Relaxed structures: Na5NiSO2

Biaxial strain was applied to Na5NiSO2 in the (100) plane. Positive strain is tensile. The atoms and the rest of the lattice relaxed, so that the only stress is the imposed one.

Na5NiSO2 (P4/mmm), -2% biaxial strain in the (100) plane, spin-polarized, relaxed in PBEsol (VASP):
{"group": "Pmmm", "cell": {"a": 4.464, "b": 4.596, "c": 7.833}, "sites": [["Na", "1c", 0, 0, 0.5], ["Na", "2r", 0, 0.5, 0.2528], ["Na", "2s", 0.5, 0, 0.2533], ["Ni", "1a", 0, 0, 0], ["O", "2q", 0, 0, 0.2217], ["S", "1h", 0.5, 0.5, 0.5]]}

Na5NiSO2 (P4/mmm), -1% biaxial strain in the (100) plane, spin-polarized, relaxed in PBEsol (VASP):
{"group": "Pmmm", "cell": {"a": 4.509, "b": 4.575, "c": 7.913}, "sites": [["Na", "1c", 0, 0, 0.5], ["Na", "2r", 0, 0.5, 0.2529], ["Na", "2s", 0.5, 0, 0.2529], ["Ni", "1a", 0, 0, 0], ["O", "2q", 0, 0, 0.2203], ["S", "1h", 0.5, 0.5, 0.5]]}

Na5NiSO2 (P4/mmm), +1% biaxial strain in the (100) plane, spin-polarized, relaxed in PBEsol (VASP):
{"group": "Pmmm", "cell": {"a": 4.536, "b": 4.6, "c": 8.073}, "sites": [["Na", "1c", 0, 0, 0.5], ["Na", "2r", 0, 0.5, 0.2526], ["Na", "2s", 0.5, 0, 0.2522], ["Ni", "1a", 0, 0, 0], ["O", "2q", 0, 0, 0.2174], ["S", "1h", 0.5, 0.5, 0.5]]}

Na5NiSO2 (P4/mmm), +2% biaxial strain in the (100) plane, spin-polarized, relaxed in PBEsol (VASP):
{"group": "Pmmm", "cell": {"a": 4.517, "b": 4.646, "c": 8.153}, "sites": [["Na", "1c", 0, 0, 0.5], ["Na", "2r", 0, 0.5, 0.2527], ["Na", "2s", 0.5, 0, 0.2515], ["Ni", "1a", 0, 0, 0], ["O", "2q", 0, 0, 0.2158], ["S", "1h", 0.5, 0.5, 0.5]]}

Na5NiSO2 (P4/mmm), +2% biaxial strain in the (100) plane, other dimensions held, spin-polarized, relaxed in PBEsol (VASP):
{"group": "Pmmm", "cell": {"a": 4.555, "b": 4.646, "c": 8.153}, "sites": [["Na", "1c", 0, 0, 0.5], ["Na", "2r", 0, 0.5, 0.2525], ["Na", "2s", 0.5, 0, 0.2514], ["Ni", "1a", 0, 0, 0], ["O", "2q", 0, 0, 0.2159], ["S", "1h", 0.5, 0.5, 0.5]]}
